Relaxed structures: Mn2AlSb

Films of Mn2AlSb with (100) faces were cut to different thicknesses. Each has the bulk's composition, and bare surfaces. Indices refer to the conventional cell of the ordered crystal (P21). The in-plane lattice was held at the bulk's, and all atoms relaxed.

The (100) surface of Mn2AlSb (P21), 4.9 Å film, spin-polarized, relaxed in PBE:
8
Lattice="4.9924 0 0 0 4.9435 0 0 0 16.5446" pbc="T T F"
Sb 3.288 0.788 6.319
Mn 4.257 3.299 6.725
Al 1.68 2.981 7.542
Mn 0.76 0.503 7.57
Al 4.177 2.064 9.003
Mn 3.256 4.542 8.975
Mn 1.761 1.745 9.82
Sb 0.791 4.257 10.226

The (100) surface of Mn2AlSb (P21), 9.9 Å film, spin-polarized, relaxed in PBE:
16
Lattice="4.9924 0 0 0 4.9435 0 0 0 21.4823" pbc="T T F"
Sb 3.319 0.803 6.306
Mn 4.381 3.338 6.736
Mn 0.773 0.708 7.546
Al 1.79 3.037 7.496
Mn 3.158 4.581 8.915
Al 4.103 2.126 9.007
Sb 0.703 4.487 9.878
Mn 1.743 2.009 9.992
Mn 4.239 3.086 11.49
Sb 3.199 0.608 11.605
Al 1.607 2.969 12.476
Mn 0.661 0.514 12.568
Mn 3.269 4.387 13.936
Al 4.286 2.058 13.986
Mn 1.884 1.758 14.746
Sb 0.822 4.292 15.177

The (100) surface of Mn2AlSb (P21), 14.8 Å film, spin-polarized, relaxed in PBE:
24
Lattice="4.9924 0 0 0 4.9435 0 0 0 26.4199" pbc="T T F"
Sb 3.245 0.708 6.274
Mn 4.348 3.245 6.697
Mn 0.706 0.639 7.478
Al 1.767 2.969 7.517
Mn 3.211 4.518 8.905
Al 4.146 2.091 8.996
Sb 0.76 4.5 9.852
Mn 1.778 2.019 10.052
Mn 4.318 3.074 11.445
Sb 3.261 0.581 11.564
Mn 0.7 0.691 12.487
Al 1.715 3.003 12.483
Al 4.211 2.142 13.937
Mn 3.196 4.454 13.933
Sb 0.765 4.565 14.856
Mn 1.821 2.071 14.975
Mn 4.274 3.127 16.368
Sb 3.256 0.646 16.567
Al 1.649 3.054 17.424
Mn 0.714 0.627 17.515
Al 4.263 2.177 18.903
Mn 3.202 4.507 18.941
Mn 1.852 1.9 19.723
Sb 0.749 4.438 20.146
